Relaxed structures: AgZn3GaS5

In AgZn3GaS5, one Zn atom in 12 (site 1 of 6) was replaced by B, Cu or Au. All runs used one cell of 40 atoms, in which the atoms and the lattice relaxed.

AgZn3GaS5 (P1), relaxed in r2SCAN:
40
Lattice="-6.3336 6.667 -0.0014 -6.3445 -6.6663 0.0048 -0.0029 -3.3385 9.6381" pbc="T T T"
S -8.882 0.027 0.063
S -2.543 0.027 0.061
S -8.662 -3.246 1.792
S -8.657 3.42 1.788
Zn -6.325 -3.281 1.892
Ga -9.498 -1.138 1.935
Ga -3.159 -1.139 1.933
Zn -6.32 3.386 1.889
S -11.78 -1.135 2.064
S -5.441 -1.136 2.062
S -8.666 -0.168 3.835
S -2.327 -0.169 3.833
S -5.723 2.2 3.849
Zn -6.333 -6.728 3.905
S -5.729 -4.467 3.853
Ag -9.549 -4.435 3.853
Ag -3.21 -4.435 3.851
Zn -6.328 -0.061 3.902
Ga -6.333 -3.385 5.766
S -11.844 -1.209 5.814
Zn -9.458 -1.159 5.789
S -5.504 -1.209 5.812
Zn -3.118 -1.159 5.788
Ga -6.328 3.282 5.763
S -8.612 -3.318 5.937
S -2.273 -3.318 5.935
S -5.484 -4.514 7.537
S -5.478 2.153 7.534
S -8.69 -6.671 7.669
Zn -6.35 -6.68 7.72
S -8.684 -0.004 7.666
Zn -6.345 -0.013 7.717
Zn -9.481 -4.477 7.763
Zn -3.142 -4.477 7.761
S -5.514 -7.615 9.631
Ag -6.366 -3.33 9.618
Ag -0.027 -3.33 9.616
Zn -3.213 -1.05 9.59
Zn -9.552 -1.05 9.592
S -5.508 -0.948 9.628

AgZn3GaS5 (P1), relaxed in PBEsol:
40
Lattice="-6.2894 6.6182 -0.0009 -6.2996 -6.6169 0.0028 -0.0016 -3.3122 9.563" pbc="T T T"
S -8.794 0.03 0.049
S -2.499 0.03 0.049
S -8.604 -3.243 1.796
S -8.599 3.375 1.794
Zn -6.28 -3.26 1.877
Ga -9.43 -1.129 1.917
Ga -3.135 -1.13 1.916
Zn -6.275 3.357 1.875
S -11.714 -1.119 2.024
S -5.419 -1.119 2.023
Ag -9.479 -4.402 3.823
S -5.659 -4.436 3.814
Ag -3.184 -4.403 3.822
S -8.609 -0.138 3.81
S -2.314 -0.139 3.809
S -5.654 2.181 3.812
Zn -6.289 -6.676 3.869
Zn -6.284 -0.058 3.867
Ga -6.288 -3.358 5.721
Zn -9.392 -1.145 5.742
Zn -3.097 -1.146 5.741
Ga -6.283 3.26 5.719
S -11.758 -1.183 5.766
S -5.463 -1.184 5.765
S -8.569 -3.3 5.867
S -2.275 -3.301 5.866
S -5.451 -4.471 7.51
S -5.446 2.146 7.508
S -8.628 -6.62 7.611
S -8.623 -0.003 7.61
Zn -6.303 -6.629 7.661
Zn -9.417 -4.441 7.697
Zn -3.122 -4.441 7.696
Zn -6.298 -0.011 7.659
Ag -6.32 -3.304 9.546
Ag -0.026 -3.305 9.545
Zn -9.483 -1.043 9.519
Zn -3.188 -1.044 9.518
S -5.479 -7.582 9.556
S -5.474 -0.965 9.554

AgZn3GaS5 (P1), relaxed in HSE06:
40
Lattice="-6.36 6.7108 -0.0012 -6.3713 -6.7104 0.0043 -0.0027 -3.36 9.6961" pbc="T T T"
S -8.919 0.022 0.07
S -2.553 0.022 0.068
S -8.705 -3.258 1.806
S -8.699 3.453 1.803
Zn -6.35 -3.301 1.907
Ga -9.537 -1.144 1.944
Ga -3.171 -1.145 1.943
Zn -6.344 3.41 1.904
S -11.823 -1.142 2.073
S -5.457 -1.142 2.072
S -8.707 -0.171 3.849
S -2.342 -0.171 3.847
Zn -6.359 -6.77 3.923
Ag -9.579 -4.465 3.876
S -5.751 -4.492 3.886
Ag -3.213 -4.465 3.874
Zn -6.353 -0.06 3.921
S -5.745 2.219 3.883
Ga -6.36 -3.408 5.801
S -11.901 -1.227 5.844
Zn -9.495 -1.169 5.821
S -5.535 -1.228 5.843
Zn -3.129 -1.169 5.819
Ga -6.354 3.302 5.798
S -8.642 -3.341 5.971
S -2.277 -3.341 5.969
S -5.513 -4.54 7.577
S -5.508 2.17 7.574
S -8.733 -6.717 7.715
S -8.727 -0.006 7.713
Zn -6.377 -6.725 7.766
Zn -9.52 -4.505 7.809
Zn -3.155 -4.506 7.808
Zn -6.372 -0.014 7.763
S -5.542 -7.666 9.69
Ag -6.384 -3.348 9.675
Ag -0.018 -3.348 9.674
Zn -9.594 -1.058 9.655
Zn -3.228 -1.058 9.654
S -5.537 -0.955 9.687

B substituting for Zn (site 1 of 6) in AgZn3GaS5 (P1), 1 in 12, spin-polarized, relaxed in r2SCAN:
40
Lattice="-6.2313 6.6549 0.0788 -6.2964 -6.7062 -0.0801 -0.0129 -3.2253 9.5229" pbc="T T T"
Ag -6.279 -6.703 -0.013
S -5.491 -4.265 -0.028
S -8.807 0 0.035
S -2.536 -0.003 0.086
Ag -6.3 0.052 0.103
S -8.597 -3.346 1.757
Zn -6.286 -3.333 1.886
Ga -9.325 -1.217 1.879
Zn -6.22 3.214 1.942
S -8.565 3.405 1.866
Ga -3.125 -1.122 1.973
S -11.595 -1.3 2.128
S -5.494 -1.126 2.215
S -8.241 -0.256 3.736
Zn -6.214 -6.725 3.82
S -5.593 -4.47 3.788
B -6.229 -0.198 3.757
S -2.246 -0.102 3.786
S -5.757 1.663 3.763
Ag -3.056 -4.571 3.868
Ag -3.32 2.222 3.899
S -5.573 -1.036 5.471
Ga -6.306 -3.311 5.613
Ga -6.187 3.431 5.557
Zn -3.118 -1.064 5.689
S -5.374 -7.629 5.766
S -8.576 -3.258 5.779
Zn -9.284 -1.046 5.753
S -2.305 -3.201 5.854
S -8.638 -6.596 7.486
S -5.493 -4.287 7.485
S -5.444 2.337 7.486
Zn -6.29 -6.494 7.581
Zn -9.438 -4.411 7.62
Zn -3.155 -4.353 7.643
S -8.576 0.113 7.623
Zn -6.264 0.203 7.573
Zn -3.161 -0.958 9.48
Zn -9.446 -0.942 9.534
S -5.447 -0.823 9.457

B substituting for Zn (site 1 of 6) in AgZn3GaS5 (P1), 1 in 12, spin-polarized, relaxed in PBEsol:
40
Lattice="-6.1966 6.6015 0.0698 -6.2557 -6.647 -0.0717 -0.011 -3.2097 9.4546" pbc="T T T"
Ag -6.25 -6.645 0.003
S -5.466 -4.257 -0.025
S -8.725 0.011 0.024
Ag -6.26 0.039 0.112
S -2.494 0.002 0.073
S -8.549 -3.33 1.771
Zn -6.247 -3.303 1.876
Ga -9.267 -1.195 1.867
Zn -6.184 3.196 1.914
S -8.517 3.361 1.858
Ga -3.11 -1.11 1.957
S -11.543 -1.271 2.082
S -5.479 -1.1 2.191
S -8.191 -0.208 3.719
B -6.195 -0.182 3.739
S -5.699 1.679 3.732
Zn -6.178 -6.669 3.789
Ag -3.036 -4.517 3.832
S -5.526 -4.441 3.756
S -2.236 -0.082 3.768
Ag -3.292 2.189 3.858
S -5.539 -1.013 5.432
Ga -6.141 3.383 5.526
Ga -6.268 -3.293 5.577
Zn -3.109 -1.061 5.646
S -5.335 -7.583 5.715
S -8.543 -3.246 5.717
Zn -9.22 -1.036 5.699
S -2.302 -3.191 5.794
S -8.582 -6.551 7.44
Zn -6.25 -6.457 7.527
S -5.465 -4.261 7.463
Zn -6.223 0.183 7.516
S -5.414 2.312 7.473
Zn -9.376 -4.38 7.568
Zn -3.14 -4.327 7.586
S -8.525 0.102 7.569
Zn -3.139 -0.961 9.413
S -5.417 -0.858 9.386
Zn -9.393 -0.947 9.461

B substituting for Zn (site 1 of 6) in AgZn3GaS5 (P1), 1 in 12, spin-polarized, relaxed in HSE06:
40
Lattice="-6.2558 6.6935 0.0812 -6.319 -6.743 -0.0801 -0.0143 -3.2425 9.5834" pbc="T T T"
Ag -6.297 -6.731 -0.011
S -5.516 -4.281 -0.024
S -8.838 -0.004 0.045
S -2.551 -0.006 0.097
Ag -6.317 0.053 0.093
S -8.632 -3.352 1.772
Zn -6.307 -3.345 1.906
Ga -9.352 -1.218 1.894
S -8.602 3.441 1.879
Ga -3.142 -1.123 1.989
Zn -6.241 3.232 1.967
S -11.625 -1.301 2.143
S -5.517 -1.119 2.238
Zn -6.231 -6.763 3.843
S -5.612 -4.49 3.819
S -8.26 -0.254 3.755
B -6.256 -0.202 3.782
S -2.258 -0.109 3.805
S -5.778 1.657 3.796
Ag -3.055 -4.573 3.884
Ag -3.324 2.224 3.912
S -5.611 -1.044 5.486
Ga -6.333 -3.325 5.64
Ga -6.213 3.44 5.604
Zn -3.129 -1.073 5.721
S -5.397 -7.682 5.797
S -8.606 -3.281 5.809
Zn -9.315 -1.058 5.787
S -2.313 -3.222 5.893
S -8.678 -6.636 7.534
S -5.524 -4.304 7.519
S -5.468 2.352 7.542
Zn -6.313 -6.531 7.625
Zn -6.296 0.211 7.638
Zn -9.47 -4.433 7.67
Zn -3.172 -4.374 7.694
S -8.619 0.112 7.674
Zn -3.178 -0.961 9.546
S -5.476 -0.829 9.527
Zn -9.486 -0.947 9.602

Cu substituting for Zn (site 1 of 6) in AgZn3GaS5 (P1), 1 in 12, relaxed in r2SCAN:
40
Lattice="-6.3427 6.6753 0.0072 -6.3331 -6.6552 -0.0091 0.0062 -3.3216 9.5742" pbc="T T T"
Ag -6.336 -0.002 0.043
S -8.866 0.04 0.055
S -2.544 0.033 0.055
S -8.655 -3.226 1.775
S -8.655 3.433 1.783
Zn -6.315 -3.254 1.877
Ga -9.487 -1.111 1.944
Ga -3.169 -1.142 1.923
Zn -6.318 3.38 1.906
S -11.777 -1.122 2.035
S -5.441 -1.122 2.094
Ag -3.202 -4.46 3.816
Ag -9.575 -4.412 3.816
S -5.715 -4.447 3.83
S -8.624 -0.132 3.798
S -2.322 -0.146 3.804
S -5.735 2.175 3.832
Zn -6.323 -6.707 3.86
Cu -6.318 -0.056 3.887
Ga -6.323 -3.333 5.729
S -5.498 -1.172 5.731
Zn -9.446 -1.116 5.719
Zn -3.131 -1.144 5.746
Ga -6.328 3.301 5.705
S -11.835 -1.174 5.77
S -8.605 -3.282 5.879
S -2.267 -3.296 5.879
S -5.481 -4.482 7.509
S -5.484 2.174 7.494
S -8.676 -6.637 7.606
S -8.678 0.025 7.61
Zn -6.336 -0.001 7.627
Zn -6.338 -6.656 7.651
Zn -3.133 -4.461 7.695
Zn -9.476 -4.444 7.697
Zn -9.538 -1.029 9.528
Zn -3.213 -1.029 9.532
S -5.496 -7.595 9.561
Ag -0.023 -3.31 9.554
S -5.511 -0.936 9.561

Cu substituting for Zn (site 1 of 6) in AgZn3GaS5 (P1), 1 in 12, relaxed in PBEsol:
40
Lattice="-6.2974 6.6195 0.0098 -6.2903 -6.6017 -0.0095 0.0039 -3.2921 9.4993" pbc="T T T"
S -8.779 0.038 0.046
Ag -6.296 -0.001 0.035
S -2.495 0.034 0.043
S -8.596 -3.22 1.781
S -8.596 3.383 1.794
Zn -6.269 -3.224 1.861
Ga -9.42 -1.101 1.935
Ga -3.154 -1.132 1.906
Zn -6.272 3.343 1.898
S -11.712 -1.109 2.003
S -5.425 -1.096 2.062
Zn -6.286 -6.649 3.825
Ag -9.503 -4.372 3.79
S -5.65 -4.411 3.792
Ag -3.183 -4.423 3.788
S -8.557 -0.105 3.779
S -2.315 -0.116 3.781
S -5.667 2.138 3.796
Cu -6.282 -0.054 3.855
Ga -6.279 -3.3 5.686
S -11.754 -1.152 5.724
Zn -9.386 -1.102 5.675
S -5.465 -1.141 5.68
Zn -3.117 -1.131 5.7
Ga -6.283 3.269 5.657
S -8.565 -3.262 5.814
S -2.271 -3.277 5.81
S -5.449 -4.439 7.479
S -5.454 2.163 7.469
S -8.619 -6.585 7.551
Zn -6.295 -6.603 7.592
Zn -9.416 -4.408 7.635
Zn -3.115 -4.422 7.631
S -8.618 0.023 7.558
Zn -6.291 -0.004 7.571
S -5.463 -7.555 9.489
Ag -0.021 -3.281 9.484
Zn -9.471 -1.024 9.46
S -5.477 -0.951 9.491
Zn -3.19 -1.024 9.462

Cu substituting for Zn (site 1 of 6) in AgZn3GaS5 (P1), 1 in 12, relaxed in HSE06:
40
Lattice="-6.3808 6.7184 0.0033 -6.3716 -6.6985 -0.0143 0.0131 -3.3422 9.6186" pbc="T T T"
Ag -6.361 0.001 0.049
S -8.917 0.035 0.056
S -2.564 0.028 0.059
S -8.716 -3.234 1.777
S -8.712 3.464 1.785
Zn -6.363 -3.283 1.892
Ga -3.181 -1.15 1.93
Ga -9.556 -1.115 1.946
Zn -6.361 3.403 1.916
S -11.848 -1.13 2.025
S -5.461 -1.139 2.098
Ag -3.196 -4.491 3.833
Ag -9.615 -4.438 3.831
S -8.688 -0.137 3.793
S -2.336 -0.146 3.81
Zn -6.357 -6.751 3.867
S -5.74 -4.472 3.858
Cu -6.34 -0.061 3.897
S -5.757 2.204 3.858
S -5.521 -1.193 5.747
Zn -9.502 -1.124 5.727
Ga -6.362 3.323 5.729
Ga -6.36 -3.356 5.753
S -11.913 -1.191 5.788
Zn -3.136 -1.153 5.765
S -8.642 -3.299 5.902
S -2.267 -3.317 5.905
S -5.516 -4.504 7.543
S -5.515 2.193 7.521
S -8.73 -6.68 7.635
S -8.732 0.023 7.634
Zn -6.375 -6.701 7.684
Zn -9.527 -4.47 7.726
Zn -3.147 -4.49 7.727
Zn -6.375 0.006 7.652
S -5.525 -7.642 9.605
Ag -0.014 -3.321 9.59
Zn -9.592 -1.039 9.568
Zn -3.231 -1.035 9.579
S -5.545 -0.947 9.598

Au substituting for Zn (site 1 of 6) in AgZn3GaS5 (P1), 1 in 12, relaxed in r2SCAN:
40
Lattice="-6.3771 6.7168 -0.0101 -6.3589 -6.6883 0.0185 0.0006 -3.3725 9.6026" pbc="T T T"
Ag -6.359 0.024 0.031
S -8.902 0.047 0.068
S -2.543 0.052 0.052
S -8.692 -3.214 1.798
S -8.682 3.454 1.767
Zn -6.345 -3.302 1.9
Ga -3.144 -1.157 1.908
Ga -9.572 -1.11 1.939
Zn -6.352 3.438 1.875
S -5.413 -1.191 2
S -11.863 -1.093 2.012
Ag -9.564 -4.449 3.845
Ag -3.265 -4.385 3.824
S -2.34 -0.172 3.82
S -8.875 -0.084 3.836
S -5.705 2.303 3.796
Zn -6.353 -6.768 3.898
S -5.776 -4.49 3.865
Au -6.439 -0.083 3.942
Ga -6.357 3.31 5.708
Ga -6.353 -3.408 5.791
S -11.917 -1.191 5.811
Zn -9.526 -1.154 5.77
Zn -3.101 -1.194 5.778
S -2.26 -3.353 5.914
S -8.638 -3.307 5.926
S -5.462 -1.291 5.858
S -5.499 2.144 7.469
S -5.5 -4.564 7.559
S -8.718 0.001 7.639
S -8.709 -6.689 7.663
Zn -6.37 -6.727 7.719
Zn -9.514 -4.492 7.732
Zn -3.143 -4.519 7.732
Zn -6.37 -0.028 7.658
Ag -0.028 -3.37 9.518
S -5.518 -7.695 9.611
Zn -9.589 -1.068 9.55
Zn -3.233 -1.053 9.561
S -5.535 -0.963 9.587

Au substituting for Zn (site 1 of 6) in AgZn3GaS5 (P1), 1 in 12, relaxed in PBEsol:
40
Lattice="-6.3299 6.661 -0.0034 -6.3138 -6.6348 0.0034 0.0064 -3.3295 9.5274" pbc="T T T"
S -8.814 0.046 0.048
Ag -6.322 0.023 0.012
S -2.499 0.051 0.034
S -8.63 -3.212 1.786
S -8.623 3.403 1.777
Zn -6.297 -3.277 1.867
Ga -9.5 -1.103 1.918
Ga -3.129 -1.146 1.889
Zn -6.305 3.399 1.878
S -5.399 -1.168 1.955
S -11.792 -1.083 1.978
Ag -9.486 -4.395 3.805
S -5.704 -4.443 3.817
Ag -3.239 -4.357 3.793
S -8.789 -0.059 3.798
S -2.33 -0.131 3.791
S -5.634 2.266 3.779
Zn -6.312 -6.699 3.851
Au -6.376 -0.087 3.899
Ga -6.302 -3.359 5.736
Zn -3.074 -1.167 5.732
Zn -9.455 -1.128 5.716
Ga -6.305 3.293 5.671
S -8.59 -3.276 5.848
S -2.259 -3.324 5.837
S -11.826 -1.155 5.756
S -5.417 -1.24 5.81
S -5.461 -4.505 7.518
S -5.463 2.147 7.454
Zn -6.318 -6.659 7.649
S -8.642 -6.623 7.594
S -8.65 0.012 7.579
Zn -6.319 -0.015 7.609
Zn -3.12 -4.467 7.662
Zn -9.446 -4.441 7.659
S -5.476 -7.645 9.523
Ag -0.023 -3.332 9.46
Zn -9.511 -1.049 9.477
S -5.496 -0.966 9.524
Zn -3.205 -1.038 9.488
